Relaxed structures: WMoS3Te

One point defect at a time was put into WMoS3Te: S vacancy (site 1 of 3); Mo-on-Te antisite; W vacancy. The perfect cell has 24 atoms. Its lattice was held, and the atoms relaxed.

WMoS3Te (P3m1), relaxed in rev-vdW-DF2 (VASP):
{"group": "P3m1", "cell": {"a": 3.257, "c": 12.753}, "sites": [["Mo", "1a", 0, 0, 0.7433], ["S", "1a", 0, 0, 0.3875], ["S", "1c", "2/3", "1/3", 0.6223], ["S", "1c", "2/3", "1/3", 0.864], ["Te", "1a", 0, 0, 0.1146], ["W", "1c", "2/3", "1/3", 0.2683]]}

A neutral S vacancy (site 1 of 3) in WMoS3Te (P3m1), 24-atom cell, relaxed in rev-vdW-DF2 (VASP):
{"group": "P3m1", "cell": {"a": 6.515, "c": 12.753}, "sites": [["Mo", "1a", 0, 0, 0.2575], ["Mo", "3d", 0.0001, 0.5001, 0.2581], ["S", "1b", "1/3", "2/3", 0.1373], ["S", "1b", "1/3", "2/3", 0.3792], ["S", "3d", 0.3325, 0.1663, 0.3788], ["S", "3d", 0.334, 0.167, 0.1372], ["S", "3d", 0.5003, 0.0006, 0.613], ["Te", "1a", 0, 0, 0.8902], ["Te", "3d", 0.5018, 0.0036, 0.8808], ["W", "1b", "1/3", "2/3", 0.7288], ["W", "3d", 0.3173, 0.1586, 0.731]]}

A neutral Mo-on-Te antisite in WMoS3Te (P3m1), 24-atom cell, spin-polarized, relaxed in rev-vdW-DF2 (VASP):
{"group": "P3m1", "cell": {"a": 6.515, "c": 12.753}, "sites": [["Mo", "1b", "1/3", "2/3", 0.2563], ["Mo", "1b", "1/3", "2/3", 0.8863], ["Mo", "3d", 0.3337, 0.1668, 0.2542], ["S", "1b", "1/3", "2/3", 0.6067], ["S", "1c", "2/3", "1/3", 0.1341], ["S", "1c", "2/3", "1/3", 0.3752], ["S", "3d", 0.1659, 0.3318, 0.3755], ["S", "3d", 0.1684, 0.3368, 0.1343], ["S", "3d", 0.3334, 0.1667, 0.6161], ["Te", "3d", 0.3356, 0.1678, 0.8895], ["W", "1c", "2/3", "1/3", 0.7328], ["W", "3d", 0.1753, 0.3507, 0.7333]]}

A neutral W vacancy in WMoS3Te (P3m1), 24-atom cell, relaxed in rev-vdW-DF2 (VASP):
{"group": "P3m1", "cell": {"a": 6.515, "c": 12.753}, "sites": [["Mo", "1c", "2/3", "1/3", 0.261], ["Mo", "3d", 0.1669, 0.3338, 0.2598], ["S", "1a", 0, 0, 0.1394], ["S", "1a", 0, 0, 0.3799], ["S", "1c", "2/3", "1/3", 0.6151], ["S", "3d", 0.0011, 0.5005, 0.3811], ["S", "3d", 0.1543, 0.3085, 0.6126], ["S", "3d", 0.5008, 0.0015, 0.1393], ["Te", "1c", "2/3", "1/3", 0.8598], ["Te", "3d", 0.1665, 0.333, 0.8925], ["W", "3d", 0.0387, 0.5193, 0.7188]]}
